Monoclinic V4Cr4Mo from first principles

This crystal was built from V4Mo5 (C2/m) by replacing 80% of the Mo by Cr in an ordered pattern.

r2SCAN: meta-GGA DFT (VASP), gave the structure
PBEsol: plane-wave DFT (VASP), relaxed for itself
SevenNet-l3i5: machine-learned potential, relaxed for itself
vdW-DF2: plane-wave DFT (VASP), relaxed for itself

Computing times, on virtual CPUs of a shared Intel Xeon server
Method | k-points | One run
r2SCAN (VASP) | 8×8×5 | 3.5 min on 6 CPUs
PBEsol (VASP) | 8×8×5 | 2.7 min on 4 CPUs
vdW-DF2 (VASP) | 8×8×5 | 3.6 min on 8 CPUs
SevenNet-l3i5 | n/a | 1.1 s on 1 CPU
One run is the wall time to compute the 9-atom cell from scratch, at fixed geometry with those k-points, plus any analysis of its bands, orbitals and charges, which differs between methods.

The properties listed below are for a state with no moment on Cr. vdW-DF2 is the second nonlocal van der Waals functional, made for molecules. The density of states is a broadened average over interpolated bands, and can be 20% or more from the value at the Fermi level itself. A review of the runs doubts the formation energy from r2SCAN (VASP), as the reference from which the result counts may be unsound.

Method | Formation energy (eV/atom) | Volume per atom (Å³) | Bulk modulus (GPa) | Density of states within 0.4 eV of E_F (states/eV per atom)
r2SCAN | 0.043 | 12.57 | n/a | 0.75
PBEsol | −0.078 | 12.33 | n/a | 0.78
SevenNet-l3i5 | −0.113 | 12.74 | 231 | n/a
vdW-DF2 | −0.070 | 13.43 | n/a | 0.89

It has no band gap in r2SCAN, and the states at the Fermi level are mainly V d and Cr d.

At 0 K, SevenNet-l3i5 finds no imaginary vibration at the zone centre. In r2SCAN it is unstable against its elements.

The crystal is monoclinic (Cm). Its primitive cell in extended XYZ format, in Å:
9
Lattice="4.4642 -2.0473 -0.0126 4.4642 2.0473 -0.0126 -4.4805 0 6.1996" pbc="T T T"
V 1.42 0 2.096
V 3.021 0 4.103
V 0.429 0 4.79
V 3.987 0 1.379
Cr 4.455 0 6.155
Cr -1.014 0 2.773
Cr 5.495 0 3.449
Cr -2.048 0 5.476
Mo 6.495 0 0.652